Relaxed structures: InGa2As2Sb

One point defect at a time was put into InGa2As2Sb: Ga vacancy (next to 3 As and 1 Sb); In vacancy; H interstitial. The perfect cell has 36 atoms. Its lattice was held, and the atoms relaxed.

InGa2As2Sb (Cm), relaxed in r2SCAN+D3(BJ)-ATM:
{"group": "Cm", "cell": {"a": 13.887, "b": 4.201, "c": 5.958, "beta": 115.14}, "sites": [["As", "2a", 0.3274, 0.5, 0.5642], ["As", "2a", 0.4991, 0, 0.274], ["Ga", "2a", 0.1686, 0.5, 0.6461], ["Ga", "2a", 0.3392, 0, 0.35], ["In", "2a", 0.4914, 0.5, 0.0027], ["Sb", "2a", 0.1743, 0, 0.9131]]}

A neutral Ga vacancy (next to 3 As and 1 Sb) in InGa2As2Sb (Cm), 36-atom cell, relaxed in r2SCAN:
35
Lattice="-4.4333 -6.3284 -5.4125 -4.4333 6.3284 -5.4125 5.0757 0 -10.8325" pbc="T T T"
Ga -3.032 -2.138 -18.22
Ga -3.032 2.138 -18.22
Sb -3.66 0 -16.756
In 0.492 -2.097 -16.359
In 0.492 2.097 -16.359
As -0.068 -4.189 -14.792
As -0.057 0 -14.815
As -0.068 4.189 -14.792
Ga -2.488 -4.214 -14.352
Ga -2.481 0 -14.355
Ga -2.488 4.214 -14.352
As -3.187 -2.107 -13.155
As -3.187 2.107 -13.155
Ga 1.349 0 -12.771
Ga -5.612 -2.058 -12.656
Ga -5.612 2.058 -12.656
Sb 0.736 -2.107 -11.301
Sb 0.736 2.107 -11.301
Sb -6.061 0 -10.96
In 5.042 0 -10.781
In -2.046 -2.057 -10.732
In -2.046 2.057 -10.732
As -2.605 -4.245 -9.291
As -2.842 0 -9.308
As -2.605 4.245 -9.291
Ga -5.051 -4.227 -8.891
Ga -5.051 4.227 -8.891
As -5.732 -2.064 -7.939
As -5.732 2.064 -7.939
As 1.248 0 -7.776
Ga -1.214 0 -7.469
Sb -1.776 -2.07 -5.893
Sb -1.776 2.07 -5.893
In 2.428 0 -5.388
As -1.285 0 -2.313

A neutral Ga vacancy (next to 3 As and 1 Sb) in InGa2As2Sb (Cm), 36-atom cell, relaxed in PBEsol:
35
Lattice="-4.4222 -6.3096 -5.3973 -4.4222 6.3096 -5.3973 5.0615 0 -10.8008" pbc="T T T"
In -3.781 0 -21.544
Ga -3.01 -2.136 -18.175
Ga -3.01 2.136 -18.175
Sb -3.653 0 -16.72
In 0.483 -2.088 -16.332
In 0.483 2.088 -16.332
As -0.064 -4.172 -14.76
As -0.055 0 -14.782
As -0.064 4.172 -14.76
Ga -2.482 -4.2 -14.312
Ga -2.478 0 -14.316
Ga -2.482 4.2 -14.312
As -3.181 -2.096 -13.108
As -3.181 2.096 -13.108
Ga 1.35 0 -12.731
Ga -5.604 -2.028 -12.605
Ga -5.604 2.028 -12.605
Sb 0.724 -2.105 -11.268
Sb 0.724 2.105 -11.268
Sb -5.991 0 -10.814
In -2.046 -2.028 -10.687
In -2.046 2.028 -10.687
As -2.594 -4.232 -9.261
As -2.949 0 -9.259
As -2.594 4.232 -9.261
Ga -5.038 -4.204 -8.858
Ga -5.038 4.204 -8.858
As -5.698 -1.999 -7.965
As -5.698 1.999 -7.965
As 1.235 0 -7.757
Ga -1.229 0 -7.486
Sb -1.774 -2.058 -5.876
Sb -1.774 2.058 -5.876
In 2.42 0 -5.378
As -1.271 0 -2.299

A neutral In vacancy in InGa2As2Sb (Cm), 36-atom cell, relaxed in r2SCAN:
35
Lattice="-4.4333 -6.3284 -5.4125 -4.4333 6.3284 -5.4125 5.0757 0 -10.8325" pbc="T T T"
Sb -3.651 0 -16.711
In 0.495 -2.208 -16.18
In 0.495 2.208 -16.18
As -0.017 -4.453 -14.864
As -0.017 4.453 -14.864
As -0.021 0 -14.751
Ga -2.413 -4.231 -14.359
Ga -2.413 4.231 -14.359
Ga -2.455 0 -14.328
As -3.197 -2.101 -13.181
As -3.197 2.101 -13.181
Ga 1.318 -4.217 -12.829
Ga 1.489 0 -12.769
Ga 1.318 4.217 -12.829
Ga -5.641 -2.052 -12.705
Ga -5.641 2.052 -12.705
Sb 0.767 -2.095 -11.307
Sb -6.517 0 -11.275
Sb 0.767 2.095 -11.307
In -2.012 -2.101 -10.817
In -2.012 2.101 -10.817
As -2.662 0 -9.364
As -2.594 -4.209 -9.344
As -2.594 4.209 -9.344
Ga -5.125 0 -8.964
Ga -5.022 -4.26 -8.896
Ga -5.022 4.26 -8.896
As -5.742 -2.125 -7.76
As 1.214 0 -7.787
As -5.742 2.125 -7.76
Ga -1.222 0 -7.336
Sb -1.801 -2.116 -5.873
Sb -1.801 2.116 -5.873
In 2.426 0 -5.41
As -1.136 0 -2.215

A neutral In vacancy in InGa2As2Sb (Cm), 36-atom cell, relaxed in PBEsol:
35
Lattice="-4.4222 -6.3096 -5.3973 -4.4222 6.3096 -5.3973 5.0615 0 -10.8008" pbc="T T T"
Sb -3.637 0 -16.667
In 0.489 -2.216 -16.125
In 0.489 2.216 -16.125
As 0.003 -4.52 -14.883
As 0.003 4.52 -14.883
As -0.007 0 -14.712
Ga -2.39 -4.217 -14.329
Ga -2.439 0 -14.28
Ga -2.39 4.217 -14.329
As -3.188 -2.1 -13.146
As -3.188 2.1 -13.146
Ga 1.302 -4.207 -12.821
Ga 1.302 4.207 -12.821
Ga 1.505 0 -12.731
Ga -5.63 -2.023 -12.646
Ga -5.63 2.023 -12.646
Sb 0.763 -2.095 -11.284
Sb 0.763 2.095 -11.284
Sb -6.614 0 -11.215
In -2.008 -2.098 -10.786
In -2.008 2.098 -10.786
As -2.585 -4.198 -9.309
As -2.666 0 -9.342
As -2.585 4.198 -9.309
Ga -5.129 0 -8.953
Ga -5.013 -4.264 -8.852
Ga -5.013 4.264 -8.852
As 1.212 0 -7.774
As -5.728 -2.121 -7.737
As -5.728 2.121 -7.737
Ga -1.225 0 -7.319
Sb -1.798 -2.112 -5.844
Sb -1.798 2.112 -5.844
In 2.422 0 -5.396
As -1.089 0 -2.121

A neutral H interstitial in InGa2As2Sb (Cm), 36-atom cell, relaxed in r2SCAN:
37
Lattice="-4.4333 -6.3284 -5.4125 -4.4333 6.3284 -5.4125 5.0757 0 -10.8325" pbc="T T T"
Ga -3.1 -2.048 -18.13
Ga -3.1 2.048 -18.13
Sb -3.555 0 -16.54
In 0.496 -2.145 -16.261
In 0.496 2.145 -16.261
As -0.08 -4.236 -14.755
As -0.007 0 -14.842
As -0.08 4.236 -14.755
Ga -2.168 0 -13.702
As -3.246 -2.212 -13.213
As -3.246 2.212 -13.213
Ga 1.394 0 -12.823
H -1.507 0 -12.21
Sb 0.753 -2.097 -11.355
Sb 0.753 2.097 -11.355
Sb -6.189 0 -11.302
In -2.028 -2.1 -10.858
In -2.028 2.1 -10.858
In 4.976 0 -10.818
As -2.604 -4.223 -9.373
As -2.604 4.223 -9.373
As -2.603 0 -9.349
Ga -5.018 -4.223 -8.954
Ga 1.92 -2.064 -8.977
Ga 1.92 2.064 -8.977
Ga -5.018 4.223 -8.954
Ga -5.015 0 -8.919
As -5.755 -2.119 -7.794
As 1.238 0 -7.769
As -5.755 2.119 -7.794
Ga -1.213 -4.205 -7.358
Ga -1.213 4.205 -7.358
Ga -1.19 0 -7.338
Sb -1.805 -2.108 -5.89
Sb -1.805 2.108 -5.89
In 2.509 0 -5.414
As -1.26 0 -2.365

A neutral H interstitial in InGa2As2Sb (Cm), 36-atom cell, relaxed in PBEsol:
37
Lattice="-4.4222 -6.3096 -5.3973 -4.4222 6.3096 -5.3973 5.0615 0 -10.8008" pbc="T T T"
Ga -3.099 -2.032 -18.065
Ga -3.099 2.032 -18.065
Sb -3.524 0 -16.447
In 0.493 -2.147 -16.22
In 0.493 2.147 -16.22
As -0.009 0 -14.817
As -0.08 -4.227 -14.709
As -0.08 4.227 -14.709
Ga -2.157 0 -13.658
As -3.24 -2.204 -13.183
As -3.24 2.204 -13.183
Ga 1.381 0 -12.797
H -1.472 0 -12.152
Sb 0.743 -2.087 -11.327
Sb -6.174 0 -11.264
Sb 0.743 2.087 -11.327
In -2.029 -2.096 -10.833
In 4.963 0 -10.787
In -2.029 2.096 -10.833
As -2.599 -4.212 -9.353
As -2.599 4.212 -9.353
As -2.596 0 -9.332
Ga 1.912 -2.054 -8.957
Ga 1.912 2.054 -8.957
Ga -5.009 -4.212 -8.929
Ga -5.001 0 -8.885
Ga -5.009 4.212 -8.929
As -5.747 -2.116 -7.774
As -5.747 2.116 -7.774
As 1.239 0 -7.74
Ga -1.215 -4.195 -7.338
Ga -1.187 0 -7.32
Ga -1.215 4.195 -7.338
Sb -1.803 -2.102 -5.875
Sb -1.803 2.102 -5.875
In 2.517 0 -5.401
As -1.259 0 -2.356

A neutral H interstitial in InGa2As2Sb (Cm), 36-atom cell, relaxed in r2SCAN+D3(BJ)-ATM:
37
Lattice="-4.4156 -6.3019 -5.3912 -4.4156 6.3019 -5.3912 5.0556 0 -10.7901" pbc="T T T"
Ga -3.087 -2.037 -18.055
Ga -3.087 2.037 -18.055
Sb -3.535 0 -16.462
In 0.494 -2.139 -16.198
In 0.494 2.139 -16.198
As -0.007 0 -14.787
As -0.079 -4.22 -14.694
As -0.079 4.22 -14.694
Ga -2.163 0 -13.655
As -3.234 -2.204 -13.165
As -3.234 2.204 -13.165
Ga 1.388 0 -12.776
H -1.5 0 -12.164
Sb 0.75 -2.087 -11.311
Sb -6.161 0 -11.256
Sb 0.75 2.087 -11.311
In -2.021 -2.091 -10.818
In 4.958 0 -10.776
In -2.021 2.091 -10.818
As -2.595 -4.205 -9.337
As -2.593 0 -9.312
As -2.595 4.205 -9.337
Ga -4.999 -4.205 -8.918
Ga 1.912 -2.054 -8.943
Ga -4.994 0 -8.881
Ga 1.912 2.054 -8.943
Ga -4.999 4.205 -8.918
As -5.733 -2.111 -7.765
As -5.733 2.111 -7.765
As 1.235 0 -7.737
Ga -1.209 -4.188 -7.33
Ga -1.184 0 -7.309
Ga -1.209 4.188 -7.33
Sb -1.798 -2.1 -5.866
Sb -1.798 2.1 -5.866
In 2.502 0 -5.393
As -1.254 0 -2.356
